Relaxed structures: OsAl2

In OsAl2, every Al atom was replaced by Ga or Tl. Each began in the structure of OsAl2, and the atoms and the lattice relaxed within its symmetry.

OsAl2 (I4/mmm), relaxed in r2SCAN (VASP):
{"group": "I4/mmm", "cell": {"a": 3.156, "c": 8.304}, "sites": [["Al", "4e", 0, 0, 0.3386], ["Os", "2a", 0, 0, 0]]}

OsAl2 (I4/mmm), relaxed in TM (VASP):
{"group": "I4/mmm", "cell": {"a": 3.145, "c": 8.291}, "sites": [["Al", "4e", 0, 0, 0.3382], ["Os", "2a", 0, 0, 0]]}

OsAl2 (I4/mmm), relaxed in LAK (VASP):
{"group": "I4/mmm", "cell": {"a": 3.169, "c": 8.312}, "sites": [["Al", "4e", 0, 0, 0.3385], ["Os", "2a", 0, 0, 0]]}

OsGa2 (I4/mmm), relaxed in r2SCAN (VASP):
{"group": "I4/mmm", "cell": {"a": 3.208, "c": 8.202}, "sites": [["Ga", "4e", 0, 0, 0.335], ["Os", "2a", 0, 0, 0]]}

OsGa2 (I4/mmm), relaxed in PBEsol (VASP):
{"group": "I4/mmm", "cell": {"a": 3.198, "c": 8.2}, "sites": [["Ga", "4e", 0, 0, 0.3349], ["Os", "2a", 0, 0, 0]]}

OsGa2 (I4/mmm), relaxed in TM (VASP):
{"group": "I4/mmm", "cell": {"a": 3.188, "c": 8.2}, "sites": [["Ga", "4e", 0, 0, 0.3341], ["Os", "2a", 0, 0, 0]]}

OsTl2 (I4/mmm), unstable to distortion according to a learned potential, relaxed in r2SCAN (VASP) (doubtful):
{"group": "I4/mmm", "cell": {"a": 3.181, "c": 13.021}, "sites": [["Os", "2a", 0, 0, 0], ["Tl", "4e", 0, 0, 0.3608]]}

OsTl2 (I4/mmm), unstable to distortion according to a learned potential, relaxed in PBEsol (VASP):
{"group": "I4/mmm", "cell": {"a": 3.111, "c": 13.113}, "sites": [["Os", "2a", 0, 0, 0], ["Tl", "4e", 0, 0, 0.3575]]}

OsTl2 (I4/mmm), unstable to distortion according to a learned potential, relaxed in TM (VASP):
{"group": "I4/mmm", "cell": {"a": 3.14, "c": 12.761}, "sites": [["Os", "2a", 0, 0, 0], ["Tl", "4e", 0, 0, 0.3568]]}

OsGa2 (I4/mmm), held on the lattice of OsAl2, relaxed in r2SCAN (VASP):
{"group": "I4/mmm", "cell": {"a": 3.156, "c": 8.303}, "sites": [["Ga", "4e", 0, 0, 0.3356], ["Os", "2a", 0, 0, 0]]}

OsGa2 (I4/mmm), held on the lattice of OsAl2, relaxed in PBEsol (VASP):
{"group": "I4/mmm", "cell": {"a": 3.157, "c": 8.298}, "sites": [["Ga", "4e", 0, 0, 0.3354], ["Os", "2a", 0, 0, 0]]}
